Relaxed structures: SiNH6F

In SiNH6F, every N atom was replaced by P or As. Each began in the structure of SiNH6F, and the atoms and the lattice relaxed within its symmetry.

SiPH6F (R3m), unstable to distortion according to a learned potential, relaxed in HSE06+D3 (VASP):
{"group": "R3m", "cell": {"a": 5.114, "c": 17.03}, "sites": [["F", "3a", 0, 0, 0.4994], ["H", "9b", 0.0153, 0.5076, 0.7011], ["H", "9b", 0.1763, 0.3526, 0.5175], ["P", "3a", 0, 0, 0.8763], ["Si", "3a", 0, 0, 0.008]]}

SiPH6F (R3m), unstable to distortion according to a learned potential, relaxed in rev-vdW-DF2 (VASP):
{"group": "R3m", "cell": {"a": 5.148, "c": 16.856}, "sites": [["F", "3a", 0, 0, 0.4982], ["H", "9b", 0.0148, 0.5074, 0.7027], ["H", "9b", 0.1758, 0.3516, 0.5161], ["P", "3a", 0, 0, 0.8753], ["Si", "3a", 0, 0, 0.0091]]}

SiPH6F (R3m), unstable to distortion according to a learned potential, relaxed in r2SCAN+D3(BJ) (VASP):
{"group": "R3m", "cell": {"a": 5.143, "c": 16.29}, "sites": [["F", "3a", 0, 0, 0.4996], ["H", "9b", 0.0173, 0.5087, 0.7049], ["H", "9b", 0.1767, 0.3534, 0.5138], ["P", "3a", 0, 0, 0.8729], ["Si", "3a", 0, 0, 0.0104]]}

SiAsH6F (R3m), unstable to distortion according to a learned potential, relaxed in HSE06+D3 (VASP):
{"group": "R3m", "cell": {"a": 5.202, "c": 17.46}, "sites": [["As", "3a", 0, 0, 0.1244], ["F", "3a", 0, 0, 0.5021], ["H", "9b", 0.0027, 0.5014, 0.8168], ["H", "9b", 0.1772, 0.3544, 0.631], ["Si", "3a", 0, 0, 0.9906]]}

SiAsH6F (R3m), unstable to distortion according to a learned potential, relaxed in rev-vdW-DF2 (VASP):
{"group": "R3m", "cell": {"a": 5.234, "c": 17.378}, "sites": [["As", "3a", 0, 0, 0.875], ["F", "3a", 0, 0, 0.4957], ["H", "9b", 0.0205, 0.5103, 0.7038], ["H", "9b", 0.1667, 0.3334, 0.5155], ["Si", "3a", 0, 0, 0.0106]]}

SiAsH6F (R3m), unstable to distortion according to a learned potential, relaxed in r2SCAN+D3(BJ) (VASP):
{"group": "R3m", "cell": {"a": 5.217, "c": 16.783}, "sites": [["As", "3a", 0, 0, 0.1273], ["F", "3a", 0, 0, 0.5033], ["H", "9b", 0.0024, 0.5012, 0.8199], ["H", "9b", 0.1778, 0.3556, 0.6274], ["Si", "3a", 0, 0, 0.9882]]}
